CaTlFeF6 (P-31c)

The starting structure is that of LiCaAlF6 (P-31c), with Al replaced by Fe, and Li replaced by Tl.

VASP relaxed the atoms and the lattice in PBE+U, with PBE PAW potentials (F, Ca_pv, Fe_pv, Tl_d), a 520 eV cutoff, Gaussian smearing of 0.05 eV, U = 5.3 eV on Fe d and 5×5×3 k-points along the computed cell's own vectors. r2SCAN was run once at that geometry, with no U, from the same starting spins. The spins are collinear and spin–orbit coupling is left out, so no moment has an orbital part. An atom's moment is the part within a sphere round it, so the atoms' moments needn't add up to the cell's. In a test, such moments on V to Ni lay typically 0.2 to 0.4 μB from measured ordered moments. In a test, a search of spin orders like the one below ended with antiparallel spins for three in four known antiferromagnets, and with parallel ones for seven in eight ferromagnets.

Computing times, on virtual CPUs of a shared Intel Xeon server
Method | k-points | Work | Runs | Total CPU time
PBE+U (VASP) | 5×5×3 | 1 cell of 18 atoms, relaxed | 3 | 40 min
r2SCAN (VASP) | 5×5×3 | 1 cell of 18 atoms, fixed geometry | 1 | 48 min
A total includes any relaxation, mostly from another method's geometry, and further runs for band edges, spin states, other properties or references, whose cells and meshes can differ.

The PBE+U formation energy is against the pure elements, each relaxed by the same method but with no U on Fe. It includes the fitted corrections of Wang et al. (2021) that the Materials Project uses: −0.462 eV for each F and −2.256 eV for each Fe. In a test on known compounds, such values lay typically 0.05 eV per atom from measured enthalpies, and over 0.18 in one case of ten. It doesn't show whether the crystal is stable against other compounds.

Net spin moment of the 18-atom cell: PBE+U gives 10.00 μB, r2SCAN gives 10.00 μB
Formation energy: PBE+U gives −3.017 eV/atom
Volume: PBE+U gives 16.10 Å³ per atom

In PBE+U the state given has parallel spins, and a gap at the computed k-points. Its spins started with sizes of 5 μB on Fe. The crystal was first relaxed from a start with parallel spins, and one other pattern of signs was then tried at that geometry. The first state is the one given. The other had antiparallel spins that cancel, and lay within 1 meV per atom of Fe of it, above or below. So small a difference leaves the true order open. The relaxation kept the symmetry of the atoms and their starting spins. Any distortions of under 0.02 Å were then averaged out.

The crystal is trigonal, P-31c (No. 163), with a = 5.967 Å, c = 9.400 Å. These and the sites are of the conventional cell, and the computed one has 18 atoms.

Element | Site | Position | Spin moment in PBE+U (μB) | Spin moment in r2SCAN (μB)
F | 12i | 0.3736, 0.1022, 0.1251 | 0.08 | 0.10
Ca | 2b | 0, 0, 0 | 0.02 | 0.03
Fe | 2d | 2/3, 1/3, 1/4 | 4.42 | 4.28
Tl | 2c | 1/3, 2/3, 1/4 | 0.00 | 0.00